Relaxed structures: CrSBr

One point defect at a time was put into CrSBr: S vacancy; Cr vacancy. The perfect cell has 36 atoms. Its lattice was held, and the atoms relaxed.

CrSBr (Pmmn), spin-polarized, relaxed in r2SCAN+rVV10:
{"group": "Pmmn", "origin": 2, "cell": {"a": 3.528, "b": 4.744, "c": 7.963}, "sites": [["Br", "2a", 0.25, 0.25, 0.6499], ["Cr", "2b", 0.25, 0.75, 0.1268], ["S", "2a", 0.25, 0.25, 0.0756]]}

A neutral S vacancy in CrSBr (Pmmn), 36-atom cell, spin-polarized, relaxed in r2SCAN+rVV10:
{"group": "Amm2", "cell": {"a": 10.583, "b": 9.488, "c": 15.926}, "sites": [["Br", "2a", 0, 0, 0.4243], ["Br", "2a", 0, 0, 0.9211], ["Br", "4c", 0.3327, 0, 0.9211], ["Br", "4c", 0.3381, 0, 0.4322], ["Br", "4e", 0.5, 0.2429, 0.0752], ["Br", "8f", 0.1664, 0.2328, 0.075], ["Cr", "2b", 0.5, 0, 0.3169], ["Cr", "2b", 0.5, 0, 0.8102], ["Cr", "4c", 0.1655, 0, 0.8092], ["Cr", "4c", 0.1758, 0, 0.321], ["Cr", "4d", 0, 0.249, 0.6859], ["Cr", "8f", 0.333, 0.2472, 0.1867], ["S", "2a", 0, 0, 0.7064], ["S", "4c", 0.3325, 0, 0.7083], ["S", "4c", 0.3349, 0, 0.2159], ["S", "4e", 0.5, 0.2498, 0.7879], ["S", "8f", 0.1645, 0.2456, 0.2871]]}

A neutral S vacancy in CrSBr (Pmmn), 36-atom cell, spin-polarized, relaxed in rVV10:
{"group": "Amm2", "cell": {"a": 10.716, "b": 9.544, "c": 15.85}, "sites": [["Br", "2a", 0, 0, 0.4264], ["Br", "2a", 0, 0, 0.9245], ["Br", "4c", 0.3328, 0, 0.9246], ["Br", "4c", 0.3372, 0, 0.4351], ["Br", "4e", 0.5, 0.2438, 0.072], ["Br", "8f", 0.166, 0.234, 0.0719], ["Cr", "2b", 0.5, 0, 0.3179], ["Cr", "2b", 0.5, 0, 0.8117], ["Cr", "4c", 0.1658, 0, 0.8108], ["Cr", "4c", 0.1763, 0, 0.3219], ["Cr", "4d", 0, 0.2484, 0.6847], ["Cr", "8f", 0.3329, 0.2474, 0.1855], ["S", "2a", 0, 0, 0.7073], ["S", "4c", 0.3324, 0, 0.7091], ["S", "4c", 0.3349, 0, 0.216], ["S", "4e", 0.5, 0.2497, 0.7876], ["S", "8f", 0.1637, 0.2448, 0.2865]]}

A neutral Cr vacancy in CrSBr (Pmmn), 36-atom cell, spin-polarized, relaxed in r2SCAN+rVV10:
{"group": "Amm2", "cell": {"a": 10.583, "b": 9.488, "c": 15.926}, "sites": [["Br", "2b", 0.5, 0, 0.3282], ["Br", "2b", 0.5, 0, 0.8241], ["Br", "4c", 0.1653, 0, 0.8253], ["Br", "4c", 0.1706, 0, 0.3288], ["Br", "4d", 0, 0.2445, 0.6736], ["Br", "8f", 0.3328, 0.2432, 0.1736], ["Cr", "2a", 0, 0, 0.9378], ["Cr", "4c", 0.3268, 0, 0.437], ["Cr", "4c", 0.3326, 0, 0.9359], ["Cr", "4e", 0.5, 0.25, 0.0626], ["Cr", "8f", 0.165, 0.2444, 0.5611], ["S", "2b", 0.5, 0, 0.0362], ["S", "2b", 0.5, 0, 0.5371], ["S", "4c", 0.1672, 0, 0.0377], ["S", "4c", 0.1859, 0, 0.545], ["S", "4d", 0, 0.2451, 0.9625], ["S", "8f", 0.3329, 0.2499, 0.4613]]}

A neutral Cr vacancy in CrSBr (Pmmn), 36-atom cell, spin-polarized, relaxed in rVV10:
{"group": "Amm2", "cell": {"a": 10.716, "b": 9.544, "c": 15.85}, "sites": [["Br", "2b", 0.5, 0, 0.3257], ["Br", "2b", 0.5, 0, 0.8207], ["Br", "4c", 0.1648, 0, 0.8224], ["Br", "4c", 0.171, 0, 0.3247], ["Br", "4d", 0, 0.2438, 0.6771], ["Br", "8f", 0.3332, 0.2415, 0.1766], ["Cr", "2a", 0, 0, 0.9374], ["Cr", "4c", 0.3238, 0, 0.4353], ["Cr", "4c", 0.3324, 0, 0.9346], ["Cr", "4e", 0.5, 0.2494, 0.5634], ["Cr", "8f", 0.1648, 0.2429, 0.5623], ["S", "2b", 0.5, 0, 0.0353], ["S", "2b", 0.5, 0, 0.5352], ["S", "4c", 0.1677, 0, 0.0378], ["S", "4c", 0.1867, 0, 0.5454], ["S", "4d", 0, 0.2444, 0.9635], ["S", "8f", 0.3324, 0.2498, 0.4616]]}
